Crystal record: Sb3Ga3N4As2 (P3m1)

Sb3Ga3N4As2 was derived from In3Ga3N4As2 (P3m1; itself made from InN by substitution) by replacing In by Sb.

Method
VASP relaxed the cell in PBEsol, with PBE PAW potentials (N, Ga_d, As, Sb), a 520 eV cutoff, Gaussian smearing of 0.1 eV. A copy was also relaxed with the machine-learned potential PET-MAD-S 1.6.

Computing times, on virtual CPUs of a shared server
Method | k-points | One run
PBEsol (VASP) | 11×11×2 | not given
r2SCAN (GPAW) | 11×11×2 | 7 min on 8 CPUs
PET-MAD-S 1.6 | n/a | under 1 s on 1 CPU
One run is the wall time to compute the 12-atom cell from scratch, at fixed geometry with those k-points, plus any analysis of its bands, orbitals and charges, which differs between methods.

An atom moved by 1.3 Å as the cell relaxed, so its bonds may not be those that it was built with. A machine-learned potential finds that this structure, once disturbed, distorts and gains at least 42 meV per atom. The density of states is a broadened average over interpolated bands, and can be 20% or more from the value at the Fermi level itself.

Structure
The crystal is trigonal (P3m1). Its primitive cell in extended XYZ format, in Å:
12
Lattice="0 3.0556 1.7642 0 -3.0556 1.7642 20.5946 0 0" pbc="T T T"
N 6.301 1.019 1.764
N 3.985 -1.019 1.764
N 12.345 1.019 1.764
N 19.785 1.019 1.764
Ga 10.41 1.019 1.764
Ga 6.786 -1.019 1.764
Ga 12.905 -1.019 1.764
As 9.249 -1.019 1.764
As 15.393 -1.019 1.764
Sb 4.158 1.019 1.764
Sb 0.135 -1.019 1.764
Sb 17.173 1.019 1.764

Properties
Formation energy (eV/atom): PBEsol gives 0.268, PET-MAD-S 1.6 gives 0.281
Volume per atom (Å³): PBEsol gives 18.50, PET-MAD-S 1.6 gives 19.36
Density of states within 0.4 eV of E_F (states/eV per atom): PBEsol gives 0.30

It has no band gap in PBEsol. PBEsol in the program Quantum ESPRESSO has no result, as its relaxation didn't settle in 14 steps.

Stability
At 0 K, PET-MAD-S 1.6 finds a vibration that is very soft or unstable. In PBEsol it is unstable against its elements.